Relaxed structures: Sc5ZrSb6

Films of Sc5ZrSb6 with (010) faces were cut to different thicknesses. Each has the bulk's composition, and bare surfaces. Indices refer to the conventional cell of the ordered crystal (C2/m). On the cubic axes of the simpler crystal in which Sc and Zr aren't told apart, (010) is of the type {110}. The in-plane lattice was held at the bulk's, and all atoms relaxed.

Sc5ZrSb6 (C2/m), relaxed in PBEsol:
{"group": "C2/m", "cell": {"a": 7.09, "b": 12.297, "c": 7.097, "beta": 109.44}, "sites": [["Sb", "4i", 0.2491, 0, 0.75], ["Sb", "8j", 0.2493, 0.167, 0.2493], ["Sc", "2a", 0, 0, 0], ["Sc", "4g", 0, 0.3339, 0], ["Sc", "4h", 0, 0.1668, 0.5], ["Zr", "2d", 0, 0.5, 0.5]]}

The (010) surface of Sc5ZrSb6 (C2/m), 6.1 Å film, relaxed in r2SCAN:
12
Lattice="7.1886 0.0081 0 -2.3995 6.7727 0 0 0 17.1058" pbc="T T F"
Sb 4.784 1.691 6.33
Sb 0.005 5.09 6.33
Sc 0 0 6.653
Sc 2.395 3.39 6.665
Zr 3.594 0.004 8.553
Sb 1.197 1.689 8.553
Sc -1.2 3.386 8.553
Sb 3.592 5.092 8.553
Sc 2.395 3.39 10.441
Sc 0 0 10.453
Sb 4.784 1.691 10.775
Sb 0.005 5.09 10.775

The (010) surface of Sc5ZrSb6 (C2/m), 6.1 Å film, relaxed in PBEsol:
12
Lattice="7.097 0.0088 0 -2.3682 6.6833 0 0 0 17.1058" pbc="T T F"
Sb 4.723 1.669 6.339
Sb 0.006 5.023 6.339
Sc 0 0 6.665
Sc 2.364 3.346 6.673
Zr 3.549 0.004 8.553
Sb 1.177 1.672 8.553
Sc -1.184 3.342 8.553
Sb 3.552 5.02 8.553
Sc 0 0 10.441
Sc 2.364 3.346 10.433
Sb 4.723 1.669 10.767
Sb 0.006 5.023 10.767

The (010) surface of Sc5ZrSb6 (C2/m), 12.3 Å film, relaxed in r2SCAN:
24
Lattice="7.1886 0.0081 0 -2.3995 6.7727 0 0 0 23.2501" pbc="T T F"
Sb 4.787 1.691 6.263
Sb 0.002 5.09 6.263
Sc 0 0 6.711
Sc 2.395 3.39 6.709
Zr 3.594 0.004 8.381
Sc -1.2 3.386 8.391
Sb 1.199 1.696 8.591
Sb 3.59 5.085 8.591
Sb 4.793 1.703 10.524
Sb -0.004 5.078 10.524
Sc 0 0 10.684
Sc 2.395 3.39 10.691
Sc 3.594 0.004 12.559
Sc -1.2 3.386 12.566
Sb 1.196 1.692 12.726
Sb 3.593 5.089 12.726
Sb 4.79 1.698 14.659
Sb -0.001 5.082 14.659
Sc 0 0 14.859
Zr 2.395 3.39 14.87
Sc 3.594 0.004 16.541
Sc -1.2 3.386 16.539
Sb 1.202 1.704 16.987
Sb 3.588 5.077 16.987

The (010) surface of Sc5ZrSb6 (C2/m), 12.3 Å film, relaxed in PBEsol:
24
Lattice="7.097 0.0088 0 -2.3682 6.6833 0 0 0 23.2501" pbc="T T F"
Sb 4.725 1.668 6.311
Sb 0.003 5.024 6.311
Sc 0 0 6.767
Sc 2.364 3.346 6.763
Zr 3.549 0.004 8.436
Sc -1.184 3.342 8.435
Sb 1.18 1.678 8.645
Sb 3.549 5.014 8.645
Sb 4.734 1.685 10.53
Sb -0.006 5.007 10.53
Sc 0 0 10.695
Sc 2.364 3.346 10.706
Sc 3.549 0.004 12.544
Sc -1.184 3.342 12.555
Sb 1.179 1.665 12.72
Sb 3.55 5.027 12.72
Sb 4.733 1.672 14.606
Sb -0.004 5.02 14.606
Sc 0 0 14.815
Zr 2.364 3.346 14.814
Sc 3.549 0.004 16.487
Sc -1.184 3.342 16.483
Sb 1.187 1.683 16.939
Sb 3.541 5.009 16.939

The (010) surface of Sc5ZrSb6 (C2/m), 18.4 Å film, relaxed in r2SCAN:
36
Lattice="7.1886 0.0081 0 -2.3995 6.7727 0 0 0 29.3944" pbc="T T F"
Sb 4.788 1.692 6.229
Sb 0.001 5.088 6.229
Sc 0 0 6.658
Sc 2.395 3.39 6.656
Zr 3.594 0.004 8.343
Sc -1.2 3.386 8.364
Sb 1.199 1.696 8.537
Sb 3.59 5.085 8.537
Sb 4.791 1.7 10.511
Sb -0.002 5.081 10.511
Sc 0 0 10.616
Sc 2.395 3.39 10.622
Sc 3.594 0.004 12.598
Sb 1.195 1.691 12.638
Sc -1.2 3.386 12.603
Sb 3.594 5.089 12.638
Sc 0 0 14.697
Sb 4.792 1.698 14.697
Zr 2.395 3.39 14.697
Sb -0.003 5.083 14.697
Sc 3.594 0.004 16.796
Sb 1.195 1.691 16.757
Sc -1.2 3.386 16.792
Sb 3.594 5.089 16.757
Sc 0 0 18.778
Sc 2.395 3.39 18.772
Sb 4.791 1.7 18.884
Sb -0.002 5.081 18.884
Sb 1.199 1.696 20.858
Sb 3.59 5.085 20.858
Sc -1.2 3.386 21.03
Zr 3.594 0.004 21.051
Sc 0 0 22.736
Sc 2.395 3.39 22.738
Sb 4.788 1.692 23.166
Sb 0.001 5.088 23.166

The (010) surface of Sc5ZrSb6 (C2/m), 18.4 Å film, relaxed in PBEsol:
36
Lattice="7.097 0.0088 0 -2.3682 6.6833 0 0 0 29.3944" pbc="T T F"
Sb 4.727 1.67 6.319
Sb 0.002 5.022 6.319
Sc 2.364 3.346 6.75
Sc 0 0 6.755
Zr 3.549 0.004 8.444
Sc -1.184 3.342 8.454
Sb 1.18 1.678 8.629
Sb 3.549 5.014 8.629
Sb 4.732 1.681 10.564
Sb -0.003 5.011 10.564
Sc 0 0 10.665
Sc 2.364 3.346 10.675
Sc 3.549 0.004 12.626
Sc -1.184 3.342 12.634
Sb 1.178 1.666 12.664
Sb 3.551 5.026 12.664
Sc 0 0 14.697
Sb 4.734 1.672 14.697
Zr 2.364 3.346 14.697
Sb -0.005 5.02 14.697
Sb 1.178 1.666 16.73
Sb 3.551 5.026 16.73
Sc 3.549 0.004 16.768
Sc -1.184 3.342 16.76
Sc 0 0 18.729
Sc 2.364 3.346 18.72
Sb 4.732 1.681 18.831
Sb -0.003 5.011 18.831
Sb 1.18 1.678 20.765
Sb 3.549 5.014 20.765
Sc -1.184 3.342 20.94
Zr 3.549 0.004 20.951
Sc 0 0 22.639
Sc 2.364 3.346 22.644
Sb 4.727 1.67 23.076
Sb 0.002 5.022 23.076
